Relaxed structures: FeGa

In FeGa, one Fe atom in 13 (site 2 of 3) was replaced by Al, Cr or Os. All runs used one cell of 26 atoms, in which the atoms and the lattice relaxed.

Al substituting for Fe (site 2 of 3) in FeGa (R-3m), 1 in 13, spin-polarized, relaxed in PBEsol:
26
Lattice="6.1413 3.5456 2.5369 -6.1397 3.5448 2.5343 0 -7.0913 2.5369" pbc="T T T"
Fe -1.315 -0.786 1.913
Fe 0.023 1.532 1.913
Ga -3.991 2.304 1.909
Ga -0.002 -4.62 1.953
Al 1.294 -0.747 1.96
Ga 4 2.312 1.953
Ga -2.382 -2.963 2.537
Ga 1.375 3.544 2.537
Fe 0.003 -2.511 3.184
Fe -2.163 1.249 3.172
Fe 2.176 1.253 3.184
Ga -0.057 0.033 3.882
Fe 2.169 -1.252 4.405
Fe -2.146 -1.249 4.418
Fe 0.008 2.483 4.418
Ga -1.376 -3.556 5.061
Ga -3.748 0.525 5.085
Ga -2.329 2.983 5.085
Ga 2.392 2.97 5.061
Ga -4.017 -2.244 5.602
Ga -0.065 4.601 5.602
Ga 4.032 -2.328 5.657
Fe 0.007 -1.563 5.713
Fe -1.382 0.798 5.749
Fe 1.358 0.775 5.713
Fe 0.02 -0.012 7.577

Cr substituting for Fe (site 2 of 3) in FeGa (R-3m), 1 in 13, spin-polarized, relaxed in PBEsol (doubtful):
26
Lattice="6.1142 3.523 2.5385 -6.1142 3.53 2.5285 0.0061 -7.0566 2.5385" pbc="T T T"
Fe -1.282 -0.744 1.908
Cr 1.245 -0.719 1.928
Fe 0.003 1.482 1.908
Ga -0.001 -4.599 1.966
Ga -3.984 2.3 1.966
Ga 3.983 2.3 1.966
Ga -2.353 -2.927 2.524
Ga 1.358 3.502 2.524
Fe 0.034 -2.461 3.166
Fe -2.159 1.246 3.196
Fe 2.149 1.201 3.166
Ga -0.038 0.022 3.88
Fe -2.141 -1.249 4.411
Fe 2.157 -1.245 4.409
Fe 0.011 2.478 4.411
Ga -1.35 -3.545 5.051
Ga -3.736 0.563 5.062
Ga 2.395 2.942 5.051
Ga -2.356 2.954 5.062
Ga -3.978 -2.276 5.622
Ga -0.017 4.583 5.622
Ga 3.999 -2.309 5.667
Fe 0.013 -1.56 5.719
Fe -1.358 0.784 5.736
Fe 1.357 0.768 5.719
Fe 0.014 -0.008 7.564

Os substituting for Fe (site 2 of 3) in FeGa (R-3m), 1 in 13, spin-polarized, relaxed in PBEsol:
26
Lattice="6.1473 3.5526 2.5601 -6.1146 3.5303 2.5118 -0.003 -7.1 2.5601" pbc="T T T"
Fe -1.321 -0.775 1.892
Os 1.371 -0.792 1.867
Fe 0.011 1.532 1.892
Ga -3.996 2.307 1.915
Ga -0.018 -4.629 1.966
Ga 4 2.33 1.966
Ga -3.729 -0.603 2.543
Ga -1.342 3.531 2.543
Ga -2.372 -2.956 2.559
Ga 2.404 -3.006 2.599
Ga 3.805 -0.579 2.599
Ga 1.374 3.533 2.559
Fe 0.002 -2.529 3.227
Fe -2.164 1.25 3.206
Fe 2.191 1.263 3.227
Ga -0.011 0.007 3.825
Fe -2.129 -1.266 4.43
Fe 0.031 2.477 4.43
Fe 2.176 -1.256 4.471
Ga -3.979 -2.302 5.615
Ga 0.004 4.597 5.615
Ga 4.02 -2.321 5.712
Fe 0.015 -1.546 5.718
Fe -1.315 0.759 5.735
Fe 1.347 0.76 5.718
Fe -0.003 0.002 7.576
